Relaxed structures: HfSSe

In a sheet of HfSSe, every Hf atom was replaced by Ti, Ge, Zr or Mo. Each began in the structure of HfSSe, and the atoms and the in-plane lattice relaxed within its symmetry.

A sheet of GeSSe, held on the lattice of HfSSe, relaxed in PBEsol (GPAW):
3
Lattice="3.6561 0 0 -1.828 3.1663 0 0 0 16.0337" pbc="T T F"
Se 0 0 6.632
Ge 1.828 1.055 8.101
S 0 2.111 9.432
